Relaxed structures: VPd6Sb

One point defect at a time was put into VPd6Sb: Sb-on-V antisite; Pd vacancy (next to 8 Pd and 4 Sb); C interstitial. The perfect cell has 32 atoms. Its lattice was held, and the atoms relaxed.

VPd6Sb (P4/mmm), spin-polarized, relaxed in r2SCAN:
{"group": "P4/mmm", "cell": {"a": 3.95, "c": 7.905}, "sites": [["Pd", "1c", 0.5, 0.5, 0], ["Pd", "1d", 0.5, 0.5, 0.5], ["Pd", "4i", 0, 0.5, 0.2401], ["Sb", "1b", 0, 0, 0.5], ["V", "1a", 0, 0, 0]]}

VPd6Sb (P4/mmm), spin-polarized, relaxed in PBEsol:
{"group": "P4/mmm", "cell": {"a": 3.91, "c": 7.841}, "sites": [["Pd", "1c", 0.5, 0.5, 0], ["Pd", "1d", 0.5, 0.5, 0.5], ["Pd", "4i", 0, 0.5, 0.2372], ["Sb", "1b", 0, 0, 0.5], ["V", "1a", 0, 0, 0]]}

A neutral Sb-on-V antisite in VPd6Sb (P4/mmm), 32-atom cell, spin-polarized, relaxed in r2SCAN:
{"group": "I4/mmm", "cell": {"a": 7.899, "c": 15.809}, "sites": [["Pd", "8f", 0.25, 0.25, 0.25], ["Pd", "8h", 0.248, 0.248, 0.5], ["Pd", "16n", 0, 0.2492, 0.3799], ["Pd", "16n", 0, 0.2537, 0.1235], ["Sb", "2a", 0, 0, 0], ["Sb", "4d", 0, 0.5, 0.25], ["Sb", "4e", 0, 0, 0.2534], ["V", "2b", 0, 0, 0.5], ["V", "4c", 0, 0.5, 0]]}

A neutral Sb-on-V antisite in VPd6Sb (P4/mmm), 32-atom cell, spin-polarized, relaxed in PBEsol:
{"group": "I4/mmm", "cell": {"a": 7.82, "c": 15.683}, "sites": [["Pd", "8f", 0.25, 0.25, 0.25], ["Pd", "8h", 0.2464, 0.2464, 0.5], ["Pd", "16n", 0, 0.2486, 0.381], ["Pd", "16n", 0, 0.2558, 0.1222], ["Sb", "2a", 0, 0, 0], ["Sb", "4d", 0, 0.5, 0.25], ["Sb", "4e", 0, 0, 0.2515], ["V", "2b", 0, 0, 0.5], ["V", "4c", 0, 0.5, 0]]}

A neutral Pd vacancy (next to 8 Pd and 4 Sb) in VPd6Sb (P4/mmm), 32-atom cell, spin-polarized, relaxed in r2SCAN:
{"group": "I4/mmm", "cell": {"a": 7.899, "c": 15.809}, "sites": [["Pd", "2a", 0, 0, 0], ["Pd", "4c", 0, 0.5, 0], ["Pd", "4d", 0, 0.5, 0.25], ["Pd", "4e", 0, 0, 0.2518], ["Pd", "16n", 0, 0.2495, 0.3734], ["Pd", "16n", 0, 0.2497, 0.1303], ["Sb", "8h", 0.2459, 0.2459, 0.5], ["V", "8f", 0.25, 0.25, 0.25]]}

A neutral Pd vacancy (next to 8 Pd and 4 Sb) in VPd6Sb (P4/mmm), 32-atom cell, spin-polarized, relaxed in PBEsol:
{"group": "I4/mmm", "cell": {"a": 7.82, "c": 15.683}, "sites": [["Pd", "2a", 0, 0, 0], ["Pd", "4c", 0, 0.5, 0], ["Pd", "4d", 0, 0.5, 0.25], ["Pd", "4e", 0, 0, 0.2512], ["Pd", "16n", 0, 0.2497, 0.371], ["Pd", "16n", 0, 0.2501, 0.1318], ["Sb", "8h", 0.2451, 0.2451, 0.5], ["V", "8f", 0.25, 0.25, 0.25]]}

A neutral C interstitial in VPd6Sb (P4/mmm), 32-atom cell, spin-polarized, relaxed in r2SCAN:
{"group": "I4mm", "cell": {"a": 7.899, "c": 15.809}, "sites": [["C", "2a", 0, 0, 0.4106], ["Pd", "8c", 0.2461, 0.2461, 0.5074], ["Pd", "8c", 0.2469, 0.2469, 0.2561], ["Pd", "8d", 0, 0.2482, 0.8884], ["Pd", "8d", 0, 0.253, 0.1231], ["Pd", "8d", 0, 0.2531, 0.6288], ["Pd", "8d", 0, 0.255, 0.3854], ["Sb", "2a", 0, 0, 0.2388], ["Sb", "2a", 0, 0, 0.7592], ["Sb", "4b", 0, 0.5, 0.2598], ["V", "2a", 0, 0, 0.007], ["V", "2a", 0, 0, 0.5279], ["V", "4b", 0, 0.5, 0.0059]]}

A neutral C interstitial in VPd6Sb (P4/mmm), 32-atom cell, spin-polarized, relaxed in PBEsol:
{"group": "I4mm", "cell": {"a": 7.82, "c": 15.683}, "sites": [["C", "2a", 0, 0, 0.4027], ["Pd", "8c", 0.2474, 0.2474, 0.2565], ["Pd", "8c", 0.2488, 0.2488, 0.5078], ["Pd", "8d", 0, 0.2472, 0.8896], ["Pd", "8d", 0, 0.2519, 0.6274], ["Pd", "8d", 0, 0.2527, 0.1231], ["Pd", "8d", 0, 0.259, 0.3872], ["Sb", "2a", 0, 0, 0.244], ["Sb", "2a", 0, 0, 0.7579], ["Sb", "4b", 0, 0.5, 0.2582], ["V", "2a", 0, 0, 0.0068], ["V", "2a", 0, 0, 0.5221], ["V", "4b", 0, 0.5, 0.0076]]}
